Relaxed structures: Lu2V2O7

A uniaxial stress strained Lu2V2O7 along [110]. Positive strain is tensile. The atoms and the rest of the lattice relaxed, so that the only stress is the imposed one.

Lu2V2O7 (Fd-3m), spin-polarized, relaxed in r2SCAN:
{"group": "Fd-3m", "origin": 2, "cell": {"a": 9.899}, "sites": [["Lu", "16d", 0, 0, 0.5], ["O", "8b", 0.125, 0.125, 0.625], ["O", "48f", 0.0819, 0.375, 0.375], ["V", "16c", 0, 0, 0]]}

Lu2V2O7 (Fd-3m), spin-polarized, relaxed in r2SCAN+D3(BJ):
{"group": "Fd-3m", "origin": 2, "cell": {"a": 9.873}, "sites": [["Lu", "16d", 0, 0, 0.5], ["O", "8b", 0.125, 0.125, 0.625], ["O", "48f", 0.0821, 0.375, 0.375], ["V", "16c", 0, 0, 0]]}

Lu2V2O7 (Fd-3m), spin-polarized, relaxed in HSE06:
{"group": "Fd-3m", "origin": 2, "cell": {"a": 9.892}, "sites": [["Lu", "16d", 0, 0, 0.5], ["O", "8b", 0.125, 0.125, 0.625], ["O", "48f", 0.0807, 0.375, 0.375], ["V", "16c", 0, 0, 0]]}

Lu2V2O7 (Fd-3m), -2.4% uniaxial strain along [110], spin-polarized, relaxed in r2SCAN:
{"group": "Imma", "cell": {"a": 6.831, "b": 7.075, "c": 9.946}, "sites": [["Lu", "4b", 0, 0, 0.5], ["Lu", "4c", 0.25, 0.25, 0.25], ["O", "4e", 0, 0.25, 0.0828], ["O", "4e", 0, 0.25, 0.3785], ["O", "4e", 0, 0.25, 0.6687], ["O", "16j", 0.2075, 0.0433, 0.8747], ["V", "4a", 0, 0, 0], ["V", "4d", 0.25, 0.25, 0.75]]}

Lu2V2O7 (Fd-3m), -2.4% uniaxial strain along [110], spin-polarized, relaxed in PBEsol:
{"group": "Imma", "cell": {"a": 6.803, "b": 7.042, "c": 9.912}, "sites": [["Lu", "4b", 0, 0, 0.5], ["Lu", "4c", 0.25, 0.25, 0.25], ["O", "4e", 0, 0.25, 0.0803], ["O", "4e", 0, 0.25, 0.3779], ["O", "4e", 0, 0.25, 0.6679], ["O", "16j", 0.2054, 0.0445, 0.8746], ["V", "4a", 0, 0, 0], ["V", "4d", 0.25, 0.25, 0.75]]}

Lu2V2O7 (Fd-3m), -2.4% uniaxial strain along [110], spin-polarized, relaxed in r2SCAN+D3(BJ):
{"group": "Imma", "cell": {"a": 6.814, "b": 7.055, "c": 9.921}, "sites": [["Lu", "4b", 0, 0, 0.5], ["Lu", "4c", 0.25, 0.25, 0.25], ["O", "4e", 0, 0.25, 0.0828], ["O", "4e", 0, 0.25, 0.3784], ["O", "4e", 0, 0.25, 0.6682], ["O", "16j", 0.2076, 0.0431, 0.8746], ["V", "4a", 0, 0, 0], ["V", "4d", 0.25, 0.25, 0.75]]}

Lu2V2O7 (Fd-3m), -2.4% uniaxial strain along [110], spin-polarized, relaxed in HSE06:
{"group": "Imma", "cell": {"a": 6.827, "b": 7.066, "c": 9.941}, "sites": [["Lu", "4b", 0, 0, 0.5], ["Lu", "4c", 0.25, 0.25, 0.25], ["O", "4e", 0, 0.25, 0.0816], ["O", "4e", 0, 0.25, 0.3783], ["O", "4e", 0, 0.25, 0.6702], ["O", "16j", 0.2065, 0.0445, 0.8747], ["V", "4a", 0, 0, 0], ["V", "4d", 0.25, 0.25, 0.75]]}

Lu2V2O7 (Fd-3m), -1.2% uniaxial strain along [110], spin-polarized, relaxed in r2SCAN:
{"group": "Imma", "cell": {"a": 6.915, "b": 7.037, "c": 9.922}, "sites": [["Lu", "4b", 0, 0, 0.5], ["Lu", "4c", 0.25, 0.25, 0.25], ["O", "4e", 0, 0.25, 0.0825], ["O", "4e", 0, 0.25, 0.3768], ["O", "4e", 0, 0.25, 0.6685], ["O", "16j", 0.2072, 0.0432, 0.8749], ["V", "4a", 0, 0, 0], ["V", "4d", 0.25, 0.25, 0.75]]}

Lu2V2O7 (Fd-3m), -1.2% uniaxial strain along [110], spin-polarized, relaxed in PBEsol:
{"group": "Imma", "cell": {"a": 6.887, "b": 7.006, "c": 9.885}, "sites": [["Lu", "4b", 0, 0, 0.5], ["Lu", "4c", 0.25, 0.25, 0.25], ["O", "4e", 0, 0.25, 0.0804], ["O", "4e", 0, 0.25, 0.3765], ["O", "4e", 0, 0.25, 0.6689], ["O", "16j", 0.2054, 0.0447, 0.8748], ["V", "4a", 0, 0, 0], ["V", "4d", 0.25, 0.25, 0.75]]}

Lu2V2O7 (Fd-3m), -1.2% uniaxial strain along [110], spin-polarized, relaxed in r2SCAN+D3(BJ):
{"group": "Imma", "cell": {"a": 6.897, "b": 7.018, "c": 9.897}, "sites": [["Lu", "4b", 0, 0, 0.5], ["Lu", "4c", 0.25, 0.25, 0.25], ["O", "4e", 0, 0.25, 0.0826], ["O", "4e", 0, 0.25, 0.3768], ["O", "4e", 0, 0.25, 0.6682], ["O", "16j", 0.2074, 0.043, 0.8748], ["V", "4a", 0, 0, 0], ["V", "4d", 0.25, 0.25, 0.75]]}

Lu2V2O7 (Fd-3m), -1.2% uniaxial strain along [110], spin-polarized, relaxed in HSE06:
{"group": "Imma", "cell": {"a": 6.91, "b": 7.03, "c": 9.916}, "sites": [["Lu", "4b", 0, 0, 0.5], ["Lu", "4c", 0.25, 0.25, 0.25], ["O", "4e", 0, 0.25, 0.0813], ["O", "4e", 0, 0.25, 0.3767], ["O", "4e", 0, 0.25, 0.6698], ["O", "16j", 0.2061, 0.0445, 0.8749], ["V", "4a", 0, 0, 0], ["V", "4d", 0.25, 0.25, 0.75]]}

Lu2V2O7 (Fd-3m), +1.2% uniaxial strain along [110], spin-polarized, relaxed in r2SCAN:
{"group": "Imma", "cell": {"a": 6.963, "b": 7.083, "c": 9.876}, "sites": [["Lu", "4b", 0, 0, 0.5], ["Lu", "4c", 0.25, 0.25, 0.25], ["O", "4e", 0, 0.25, 0.0824], ["O", "4e", 0, 0.25, 0.3768], ["O", "4e", 0, 0.25, 0.669], ["O", "16j", 0.2072, 0.0434, 0.8749], ["V", "4a", 0, 0, 0], ["V", "4d", 0.25, 0.25, 0.75]]}

Lu2V2O7 (Fd-3m), +1.2% uniaxial strain along [110], spin-polarized, relaxed in PBEsol:
{"group": "Imma", "cell": {"a": 6.937, "b": 7.054, "c": 9.832}, "sites": [["Lu", "4b", 0, 0, 0.5], ["Lu", "4c", 0.25, 0.25, 0.25], ["O", "4e", 0, 0.25, 0.0801], ["O", "4e", 0, 0.25, 0.3766], ["O", "4e", 0, 0.25, 0.6702], ["O", "16j", 0.2055, 0.0448, 0.8749], ["V", "4a", 0, 0, 0], ["V", "4d", 0.25, 0.25, 0.75]]}

Lu2V2O7 (Fd-3m), +1.2% uniaxial strain along [110], spin-polarized, relaxed in r2SCAN+D3(BJ):
{"group": "Imma", "cell": {"a": 6.946, "b": 7.065, "c": 9.849}, "sites": [["Lu", "4b", 0, 0, 0.5], ["Lu", "4c", 0.25, 0.25, 0.25], ["O", "4e", 0, 0.25, 0.0824], ["O", "4e", 0, 0.25, 0.3768], ["O", "4e", 0, 0.25, 0.6687], ["O", "16j", 0.2073, 0.0432, 0.8749], ["V", "4a", 0, 0, 0], ["V", "4d", 0.25, 0.25, 0.75]]}

Lu2V2O7 (Fd-3m), +1.2% uniaxial strain along [110], spin-polarized, relaxed in HSE06:
{"group": "Imma", "cell": {"a": 6.961, "b": 7.078, "c": 9.868}, "sites": [["Lu", "4b", 0, 0, 0.5], ["Lu", "4c", 0.25, 0.25, 0.25], ["O", "4e", 0, 0.25, 0.0812], ["O", "4e", 0, 0.25, 0.3767], ["O", "4e", 0, 0.25, 0.6701], ["O", "16j", 0.2059, 0.0447, 0.8749], ["V", "4a", 0, 0, 0], ["V", "4d", 0.25, 0.25, 0.75]]}

Lu2V2O7 (Fd-3m), +2.4% uniaxial strain along [110], spin-polarized, relaxed in r2SCAN:
{"group": "Imma", "cell": {"a": 6.93, "b": 7.167, "c": 9.852}, "sites": [["Lu", "4b", 0, 0, 0.5], ["Lu", "4c", 0.25, 0.25, 0.25], ["O", "4e", 0, 0.25, 0.0828], ["O", "4e", 0, 0.25, 0.3785], ["O", "4e", 0, 0.25, 0.6701], ["O", "16j", 0.2074, 0.0437, 0.8748], ["V", "4a", 0, 0, 0], ["V", "4d", 0.25, 0.25, 0.75]]}

Lu2V2O7 (Fd-3m), +2.4% uniaxial strain along [110], spin-polarized, relaxed in PBEsol:
{"group": "Imma", "cell": {"a": 6.905, "b": 7.138, "c": 9.806}, "sites": [["Lu", "4b", 0, 0, 0.5], ["Lu", "4c", 0.25, 0.25, 0.25], ["O", "4e", 0, 0.25, 0.0802], ["O", "4e", 0, 0.25, 0.3782], ["O", "4e", 0, 0.25, 0.6711], ["O", "16j", 0.2057, 0.0449, 0.8749], ["V", "4a", 0, 0, 0], ["V", "4d", 0.25, 0.25, 0.75]]}

Lu2V2O7 (Fd-3m), +2.4% uniaxial strain along [110], spin-polarized, relaxed in r2SCAN+D3(BJ):
{"group": "Imma", "cell": {"a": 6.913, "b": 7.149, "c": 9.825}, "sites": [["Lu", "4b", 0, 0, 0.5], ["Lu", "4c", 0.25, 0.25, 0.25], ["O", "4e", 0, 0.25, 0.0827], ["O", "4e", 0, 0.25, 0.3785], ["O", "4e", 0, 0.25, 0.6697], ["O", "16j", 0.2076, 0.0435, 0.8748], ["V", "4a", 0, 0, 0], ["V", "4d", 0.25, 0.25, 0.75]]}

Lu2V2O7 (Fd-3m), +2.4% uniaxial strain along [110], spin-polarized, relaxed in HSE06:
{"group": "Imma", "cell": {"a": 6.928, "b": 7.162, "c": 9.845}, "sites": [["Lu", "4b", 0, 0, 0.5], ["Lu", "4c", 0.25, 0.25, 0.25], ["O", "4e", 0, 0.25, 0.0817], ["O", "4e", 0, 0.25, 0.3784], ["O", "4e", 0, 0.25, 0.6713], ["O", "16j", 0.2063, 0.0451, 0.8749], ["V", "4a", 0, 0, 0], ["V", "4d", 0.25, 0.25, 0.75]]}

Lu2V2O7 (Fd-3m), +2.4% uniaxial strain along [110], other dimensions held, spin-polarized, relaxed in r2SCAN:
{"group": "Imma", "cell": {"a": 6.999, "b": 7.167, "c": 9.899}, "sites": [["Lu", "4b", 0, 0, 0.5], ["Lu", "4c", 0.25, 0.25, 0.25], ["O", "4e", 0, 0.25, 0.0825], ["O", "4e", 0, 0.25, 0.3775], ["O", "4e", 0, 0.25, 0.6701], ["O", "16j", 0.207, 0.044, 0.875], ["V", "4a", 0, 0, 0], ["V", "4d", 0.25, 0.25, 0.75]]}

Lu2V2O7 (Fd-3m), +2.4% uniaxial strain along [110], other dimensions held, spin-polarized, relaxed in PBEsol:
{"group": "Imma", "cell": {"a": 6.971, "b": 7.138, "c": 9.858}, "sites": [["Lu", "4b", 0, 0, 0.5], ["Lu", "4c", 0.25, 0.25, 0.25], ["O", "4e", 0, 0.25, 0.08], ["O", "4e", 0, 0.25, 0.3773], ["O", "4e", 0, 0.25, 0.6717], ["O", "16j", 0.2052, 0.0455, 0.8751], ["V", "4a", 0, 0, 0], ["V", "4d", 0.25, 0.25, 0.75]]}

Lu2V2O7 (Fd-3m), +2.4% uniaxial strain along [110], other dimensions held, spin-polarized, relaxed in r2SCAN+D3(BJ):
{"group": "Imma", "cell": {"a": 6.981, "b": 7.149, "c": 9.873}, "sites": [["Lu", "4b", 0, 0, 0.5], ["Lu", "4c", 0.25, 0.25, 0.25], ["O", "4e", 0, 0.25, 0.0825], ["O", "4e", 0, 0.25, 0.3775], ["O", "4e", 0, 0.25, 0.6698], ["O", "16j", 0.2071, 0.0437, 0.8749], ["V", "4a", 0, 0, 0], ["V", "4d", 0.25, 0.25, 0.75]]}

Lu2V2O7 (Fd-3m), +2.4% uniaxial strain along [110], other dimensions held, spin-polarized, relaxed in HSE06:
{"group": "Imma", "cell": {"a": 6.994, "b": 7.162, "c": 9.892}, "sites": [["Lu", "4b", 0, 0, 0.5], ["Lu", "4c", 0.25, 0.25, 0.25], ["O", "4e", 0, 0.25, 0.0814], ["O", "4e", 0, 0.25, 0.3774], ["O", "4e", 0, 0.25, 0.6712], ["O", "16j", 0.2058, 0.0453, 0.875], ["V", "4a", 0, 0, 0], ["V", "4d", 0.25, 0.25, 0.75]]}
